HfPt3S6Se2 (P3m1)

HfPt3S6Se2 was derived from SnPt3S6Se2 (P3m1; itself made from PtS2 by substitution) by replacing Sn by Hf.

We optimised the atoms and lattice with plane-wave r2SCAN+D3(BJ) in our DFT code, keeping the symmetry. For comparison we relaxed it with the hybrid HSE06+D3(BJ) (our DFT code) and rVV10 (our DFT code).

Computing times, on virtual CPUs of a shared Intel Xeon server
Method | k-points | One run
r2SCAN+D3(BJ) (our DFT code) | 10×10×2 | 3.2 min on 2 CPUs
r2SCAN+D3(BJ) (VASP) | 10×10×2 | not given
rVV10 (our DFT code) | 10×10×2 | 4.1 min on 1 CPU
r2SCAN+D3(BJ) (our DFT code, second run) | 10×10×2 | 3.5 min on 1 CPU
DSH (VASP) | 6×6×1 | not given
HSE06+D3(BJ) (our DFT code) | 10×10×2 | 3.3 min on 8 CPUs
One run is the wall time to compute the 12-atom cell from scratch, at fixed geometry with those k-points, plus any analysis of its bands, orbitals and charges, which differs between methods. One run of DSH (VASP) leaves out the run for its permittivity.

Spin-orbit coupling is left out of the properties listed below, though the crystal holds Pt. The formation energy's elemental references include the S8 molecule. HSE06+D3(BJ) (our DFT code): In tests on layered crystals, this functional made a layer's own lattice about 1% too small, and put the layers about 3% too close.

The crystal is trigonal (P3m1). Its primitive cell in extended XYZ format, in Å:
12
Lattice="3.607 0 0 -1.8035 3.1238 0 0 0 21.5932" pbc="T T T"
S 0 2.083 1.335
S 0 2.083 6.623
S 1.804 1.041 14.791
S 0 2.083 11.908
S 1.804 1.041 20.539
S 0 2.083 17.684
Se 1.804 1.041 4.065
Se 1.804 1.041 9.35
Hf 0 0 16.23
Pt 0 0 0.145
Pt 0 0 5.407
Pt 0 0 10.687

At 0 K, the machine-learned potential MACE-MPA-0+D3(BJ) finds no imaginary vibration in a supercell of 48 atoms.

Property | Method and value
Band gap (eV) | r2SCAN+D3(BJ) gives 0.56, HSE06+D3(BJ) gives 0.30, rVV10 gives 0.27
Formation energy (eV/atom) | r2SCAN+D3(BJ) gives −0.833, HSE06+D3(BJ) gives −0.843, rVV10 gives −0.735
Volume per atom (Å³) | r2SCAN+D3(BJ) gives 20.28, HSE06+D3(BJ) gives 18.78, rVV10 gives 20.89
Harmonic-mean electron mass (m_e) | r2SCAN+D3(BJ) gives 0.632, HSE06+D3(BJ) gives 0.577

In r2SCAN+D3(BJ) the gap is indirect; the valence edge is mainly S p and Se p; the conduction edge is mainly Hf d. The hybrid DSH in the program VASP disagrees on the band gap, giving 0.81 eV. The tight-binding model GFN1-xTB has no result, as it relaxes the crystal to another structure.